Relaxed structures: PbTiO3

In PbTiO3, one Pb atom in 8 was replaced by Fe or Te. All runs used one cell of 40 atoms, in which the atoms and the lattice relaxed.

Fe substituting for Pb in PbTiO3 (P4mm), 1 in 8, spin-polarized, relaxed in PBEsol:
{"group": "I4mm", "cell": {"a": 10.904, "c": 8.597}, "sites": [["Fe", "2a", 0, 0, 0.1284], ["O", "8c", 0.1241, 0.1241, 0.1822], ["O", "8c", 0.1259, 0.1259, 0.6884], ["O", "8d", 0, 0.2503, 0.4334], ["O", "8d", 0, 0.2557, 0.9399], ["O", "16e", 0.1247, 0.374, 0.6874], ["Pb", "2a", 0, 0, 0.5054], ["Pb", "4b", 0, 0.5, 0.0001], ["Pb", "8c", 0.249, 0.249, 0.0001], ["Ti", "8d", 0, 0.2468, 0.7373], ["Ti", "8d", 0, 0.2562, 0.2292]]}

Te substituting for Pb in PbTiO3 (P4mm), 1 in 8, spin-polarized, relaxed in r2SCAN:
{"group": "I4mm", "cell": {"a": 11.037, "c": 8.555}, "sites": [["O", "8c", 0.1147, 0.1147, 0.8239], ["O", "8c", 0.1248, 0.1248, 0.3114], ["O", "8d", 0, 0.2507, 0.5652], ["O", "8d", 0, 0.2542, 0.0541], ["O", "16e", 0.1256, 0.3723, 0.3094], ["Pb", "2a", 0, 0, 0.4857], ["Pb", "4b", 0, 0.5, 0.497], ["Pb", "8c", 0.2433, 0.2433, 0.4979], ["Te", "2a", 0, 0, 0.9318], ["Ti", "8d", 0, 0.2475, 0.2597], ["Ti", "8d", 0, 0.2604, 0.7722]]}

Te substituting for Pb in PbTiO3 (P4mm), 1 in 8, spin-polarized, relaxed in PBEsol:
{"group": "I4mm", "cell": {"a": 11.058, "c": 8.242}, "sites": [["O", "8c", 0.1154, 0.1154, 0.179], ["O", "8c", 0.1254, 0.1254, 0.6909], ["O", "8d", 0, 0.2502, 0.4429], ["O", "8d", 0, 0.2525, 0.9492], ["O", "16e", 0.1258, 0.3733, 0.693], ["Pb", "2a", 0, 0, 0.5075], ["Pb", "4b", 0, 0.5, 0.496], ["Pb", "8c", 0.2464, 0.2464, 0.4953], ["Te", "2a", 0, 0, 0.0638], ["Ti", "8d", 0, 0.2466, 0.7334], ["Ti", "8d", 0, 0.2605, 0.2261]]}

Te substituting for Pb in PbTiO3 (P4mm), 1 in 8, spin-polarized, relaxed in r2SCAN+rVV10:
{"group": "I4mm", "cell": {"a": 11.081, "c": 8.243}, "sites": [["O", "8c", 0.1143, 0.1143, 0.8214], ["O", "8c", 0.1252, 0.1252, 0.3095], ["O", "8d", 0, 0.2505, 0.5573], ["O", "8d", 0, 0.2539, 0.0503], ["O", "16e", 0.126, 0.3728, 0.307], ["Pb", "2a", 0, 0, 0.4908], ["Pb", "4b", 0, 0.5, 0.0045], ["Pb", "8c", 0.2449, 0.2449, 0.5047], ["Te", "2a", 0, 0, 0.9343], ["Ti", "8d", 0, 0.2471, 0.2658], ["Ti", "8d", 0, 0.2605, 0.7746]]}
